Relaxed structures: BaHfCCl

Films of BaHfCCl with (11-20) faces were cut to different thicknesses. Each has the bulk's composition, and bare surfaces. Indices refer to the conventional cell of the ordered crystal (R3m). The in-plane lattice was held at the bulk's, and all atoms relaxed.

The (11-20) surface of BaHfCCl (R3m), 3.6 Å film, relaxed in PBE (GPAW):
8
Lattice="7.8436 -0.0059 0 -1.625 5.9753 0 0 0 14.7868" pbc="T T F"
Ba 2.158 1.221 5.92
Cl 6.675 3.395 6.74
Hf 4.17 4.491 6.906
C 2.544 5.815 7.012
C 3.357 2.827 7.775
Hf 4.982 1.504 7.881
Cl 7.487 0.408 8.047
Ba 1.345 4.209 8.867

The (11-20) surface of BaHfCCl (R3m), 5.4 Å film, relaxed in PBE (GPAW):
12
Lattice="7.8436 -0.0059 0 -1.625 5.9753 0 0 0 16.5737" pbc="T T F"
Ba 2.541 0.848 5.302
Cl 6.472 4.478 5.739
Hf 4.089 4.106 6.711
C 2.64 5.571 6.698
Hf 4.863 0.848 8.287
Cl 7.442 1.2 8.287
C 3.649 2.728 8.287
Ba 0.824 4.014 8.287
Hf 4.089 4.106 9.862
C 2.64 5.571 9.876
Cl 6.472 4.478 10.835
Ba 2.541 0.848 11.272

The (11-20) surface of BaHfCCl (R3m), 7.1 Å film, relaxed in PBE (GPAW):
16
Lattice="7.8436 -0.0059 0 -1.625 5.9753 0 0 0 18.3605" pbc="T T F"
Ba 3.959 1.344 4.562
Cl 6.142 2.93 6.275
C 4.195 0.057 6.783
Hf 3.982 4.511 6.776
Ba 0.746 4.334 7.766
Cl 7.353 0.086 8.173
Hf 4.634 1.421 8.288
C 3.332 3.212 8.289
C 4.144 0.224 10.072
Hf 3.821 4.409 10.073
Cl 6.541 3.074 10.187
Ba 1.559 1.347 10.594
Hf 4.794 1.523 11.585
C 3.383 3.045 11.577
Cl 5.329 5.918 12.086
Ba 3.147 4.332 13.798
